Relaxed structures: WSi2

The outermost plane of W on both faces of a (110) film of WSi2 was replaced by Nb, Mo or Ta. The film has 12 atoms in its cell. They relaxed, at the in-plane lattice that an earlier step gave it.

A (110) film of WSi2, about 9 Å thick, relaxed in PBEsol (GPAW):
12
Lattice="4.5229 -0.0004 0 -2.2492 3.924 0 0 0 19.797" pbc="T T F"
Si 3.43 0.633 6.444
Si -1.156 3.291 6.444
W 1.137 1.962 6.625
W 0 0 8.781
Si 2.265 1.308 8.752
Si 0.009 2.615 8.752
Si 3.395 0.653 11.045
W 1.137 1.962 11.016
Si -1.121 3.27 11.045
W 0 0 13.172
Si 2.23 1.329 13.353
Si 0.044 2.595 13.353

A (110) film of WSi2, about 9 Å thick, with Nb for the outermost W, relaxed in PBEsol (GPAW):
12
Lattice="4.5229 -0.0004 0 -2.2492 3.924 0 0 0 19.909" pbc="T T F"
Nb 1.137 1.962 6.51
Si 3.415 0.641 6.592
Si -1.142 3.282 6.592
W 0 0 8.844
Si 2.252 1.316 8.795
Si 0.022 2.608 8.795
Si 3.408 0.646 11.114
W 1.137 1.962 11.065
Si -1.134 3.278 11.114
Si 2.244 1.32 13.317
Si 0.029 2.604 13.317
Nb 0 0 13.399

A (110) film of WSi2, about 9 Å thick, with Mo for the outermost W, relaxed in PBEsol (GPAW):
12
Lattice="4.5229 -0.0004 0 -2.2492 3.924 0 0 0 19.909" pbc="T T F"
Si 3.427 0.635 6.544
Si -1.153 3.289 6.544
Mo 1.137 1.962 6.669
W 0 0 8.838
Si 2.261 1.31 8.803
Si 0.013 2.613 8.803
Si 3.399 0.651 11.106
W 1.137 1.962 11.071
Si -1.125 3.273 11.106
Mo 0 0 13.24
Si 2.233 1.327 13.365
Si 0.041 2.597 13.365

A (110) film of WSi2, about 9 Å thick, with Ta for the outermost W, relaxed in PBEsol (GPAW):
12
Lattice="4.5229 -0.0004 0 -2.2492 3.924 0 0 0 19.909" pbc="T T F"
Ta 1.137 1.962 6.539
Si 3.42 0.639 6.556
Si -1.146 3.285 6.556
W 0 0 8.841
Si 2.255 1.314 8.799
Si 0.019 2.61 8.799
Si 3.405 0.647 11.11
W 1.137 1.962 11.068
Si -1.132 3.276 11.11
Ta 0 0 13.37
Si 2.24 1.323 13.353
Si 0.034 2.601 13.353
